Relaxed structures: V4Mo3Ru2

In V4Mo3Ru2 at 8 GPa, every Ru atom was replaced by Mn, Co, Os or Ir. Each began in the structure of V4Mo3Ru2, and the atoms and the lattice relaxed at 8 GPa within its symmetry.

V4Mo3Mn2 (P-3m1), at 8 GPa, relaxed in r2SCAN (VASP):
{"group": "P-3m1", "cell": {"a": 4.172, "c": 7.743}, "sites": [["Mn", "2d", "1/3", "2/3", 0.779], ["Mo", "1a", 0, 0, 0], ["Mo", "2d", "1/3", "2/3", 0.4443], ["V", "2c", 0, 0, 0.3225], ["V", "2d", "1/3", "2/3", 0.107]]}

V4Mo3Mn2 (P-3m1), at 8 GPa, relaxed in PBEsol (VASP):
{"group": "P-3m1", "cell": {"a": 4.148, "c": 7.67}, "sites": [["Mn", "2d", "1/3", "2/3", 0.7792], ["Mo", "1a", 0, 0, 0], ["Mo", "2d", "1/3", "2/3", 0.4437], ["V", "2c", 0, 0, 0.3233], ["V", "2d", "1/3", "2/3", 0.1068]]}

V4Mo3Co2 (P-3m1), at 8 GPa, relaxed in r2SCAN (VASP):
{"group": "P-3m1", "cell": {"a": 4.188, "c": 7.637}, "sites": [["Co", "2d", "1/3", "2/3", 0.7817], ["Mo", "1a", 0, 0, 0], ["Mo", "2d", "1/3", "2/3", 0.4353], ["V", "2c", 0, 0, 0.3265], ["V", "2d", "1/3", "2/3", 0.1046]]}

V4Mo3Co2 (P-3m1), at 8 GPa, relaxed in PBEsol (VASP):
{"group": "P-3m1", "cell": {"a": 4.156, "c": 7.6}, "sites": [["Co", "2d", "1/3", "2/3", 0.7775], ["Mo", "1a", 0, 0, 0], ["Mo", "2d", "1/3", "2/3", 0.4364], ["V", "2c", 0, 0, 0.3251], ["V", "2d", "1/3", "2/3", 0.101]]}

V4Mo3Os2 (P-3m1), at 8 GPa, relaxed in r2SCAN (VASP):
{"group": "P-3m1", "cell": {"a": 4.259, "c": 7.871}, "sites": [["Mo", "1a", 0, 0, 0], ["Mo", "2d", "1/3", "2/3", 0.4415], ["Os", "2d", "1/3", "2/3", 0.7814], ["V", "2c", 0, 0, 0.3301], ["V", "2d", "1/3", "2/3", 0.1074]]}

V4Mo3Os2 (P-3m1), at 8 GPa, relaxed in PBEsol (VASP):
{"group": "P-3m1", "cell": {"a": 4.231, "c": 7.824}, "sites": [["Mo", "1a", 0, 0, 0], ["Mo", "2d", "1/3", "2/3", 0.4413], ["Os", "2d", "1/3", "2/3", 0.7811], ["V", "2c", 0, 0, 0.3305], ["V", "2d", "1/3", "2/3", 0.1074]]}

V4Mo3Ir2 (P-3m1), at 8 GPa, relaxed in r2SCAN (VASP):
{"group": "P-3m1", "cell": {"a": 4.266, "c": 7.86}, "sites": [["Ir", "2d", "1/3", "2/3", 0.7831], ["Mo", "1a", 0, 0, 0], ["Mo", "2d", "1/3", "2/3", 0.4354], ["V", "2c", 0, 0, 0.3362], ["V", "2d", "1/3", "2/3", 0.1086]]}

V4Mo3Ir2 (P-3m1), at 8 GPa, relaxed in PBEsol (VASP):
{"group": "P-3m1", "cell": {"a": 4.236, "c": 7.814}, "sites": [["Ir", "2d", "1/3", "2/3", 0.7816], ["Mo", "1a", 0, 0, 0], ["Mo", "2d", "1/3", "2/3", 0.4357], ["V", "2c", 0, 0, 0.3358], ["V", "2d", "1/3", "2/3", 0.1073]]}
